NbSn3Se8 (P-6m2)

This crystal was built from NbMo3Se8 (P-6m2; itself made from MoSe2 by substitution) by replacing Mo by Sn.

PBE+D3(BJ): plane-wave DFT, gave the structure
r2SCAN: meta-GGA DFT, at the PBE+D3(BJ) geometry

Computing times, on virtual CPUs of a shared Intel Xeon (Granite Rapids) server
Method | k-points | One run
PBE+D3(BJ) | 12×12×2 | 6 min on 1 CPU
r2SCAN | 12×12×2 | 1.7 min on 2 CPUs
One run is the wall time to compute the 12-atom cell from scratch, at fixed geometry with those k-points, plus any analysis of its bands, orbitals and charges, which differs between methods.

The density of states is a broadened average over interpolated bands, and can be 20% or more from the value at the Fermi level itself.

data_NbSn3Se8
_symmetry_space_group_name_H-M 'P-6m2'
_symmetry_Int_Tables_number 187
_cell_length_a 3.713
_cell_length_b 3.713
_cell_length_c 23.5
_cell_angle_alpha 90
_cell_angle_beta 90
_cell_angle_gamma 120
loop_
_atom_site_label
_atom_site_fract_x
_atom_site_fract_y
_atom_site_fract_z
Se1 0.3333 0.6667 0.0747
Se2 0.6667 0.3333 0.1731
Se3 0.6667 0.3333 0.3222
Se4 0.3333 0.6667 0.4335
Nb1 0.6667 0.3333 0.5
Sn1 0.6667 0.3333 0
Sn2 0.3333 0.6667 0.2487

Formation energy (eV/atom): PBE+D3(BJ) gives −0.292
Volume per atom (Å³): PBE+D3(BJ) gives 23.39
Density of states within 0.4 eV of E_F (states/eV per atom): PBE+D3(BJ) gives 0.50, r2SCAN gives 0.45

It has no band gap in PBE+D3(BJ), and the states at the Fermi level are mainly Se p and Nb d.